Relaxed structures: Ga2B3P5

A uniaxial stress strained Ga2B3P5 along [001]. Positive strain is tensile. Indices refer to the conventional cell of the ordered crystal (Imm2). The atoms and the rest of the lattice relaxed, so that the only stress is the imposed one.

Ga2B3P5 (Imm2), -2.4% uniaxial strain along [001], relaxed in PBEsol (ABINIT):
{"group": "Imm2", "cell": {"a": 3.436, "b": 17.277, "c": 4.856}, "sites": [["B", "2b", 0, 0.5, 0.0044], ["B", "4d", 0, 0.2981, 0.9946], ["Ga", "4d", 0, 0.1063, 0.9992], ["P", "2a", 0, 0, 0.7198], ["P", "4d", 0, 0.214, 0.7171], ["P", "4d", 0, 0.3999, 0.802]]}

Ga2B3P5 (Imm2), -1.2% uniaxial strain along [001], relaxed in PBEsol (ABINIT):
{"group": "Imm2", "cell": {"a": 3.425, "b": 17.217, "c": 4.916}, "sites": [["B", "2a", 0, 0, 0.0044], ["B", "4d", 0, 0.202, 0.9944], ["Ga", "4d", 0, 0.3938, 0.9995], ["P", "2b", 0, 0.5, 0.7194], ["P", "4d", 0, 0.1001, 0.8021], ["P", "4d", 0, 0.2861, 0.7172]]}

Ga2B3P5 (Imm2), +1.2% uniaxial strain along [001], relaxed in PBEsol (ABINIT):
{"group": "Imm2", "cell": {"a": 3.406, "b": 17.106, "c": 5.036}, "sites": [["B", "2a", 0, 0, 0.9955], ["B", "4d", 0, 0.2023, 0.006], ["Ga", "4d", 0, 0.3941, 0.9999], ["P", "2b", 0, 0.5, 0.2815], ["P", "4d", 0, 0.1001, 0.1978], ["P", "4d", 0, 0.2863, 0.2829]]}

Ga2B3P5 (Imm2), +2.4% uniaxial strain along [001], relaxed in PBEsol (ABINIT):
{"group": "Imm2", "cell": {"a": 3.397, "b": 17.055, "c": 5.095}, "sites": [["B", "2a", 0, 0, 0.9954], ["B", "4d", 0, 0.2024, 0.0062], ["Ga", "4d", 0, 0.3942, 0.9995], ["P", "2b", 0, 0.5, 0.2819], ["P", "4d", 0, 0.1001, 0.1977], ["P", "4d", 0, 0.2864, 0.283]]}

Ga2B3P5 (Imm2), +2.4% uniaxial strain along [001], other dimensions held, relaxed in PBEsol (ABINIT):
{"group": "Imm2", "cell": {"a": 3.415, "b": 17.16, "c": 5.095}, "sites": [["B", "2a", 0, 0, 0.9955], ["B", "4d", 0, 0.2023, 0.0064], ["Ga", "4d", 0, 0.3943, 0.9995], ["P", "2b", 0, 0.5, 0.2817], ["P", "4d", 0, 0.1001, 0.1979], ["P", "4d", 0, 0.2864, 0.2827]]}
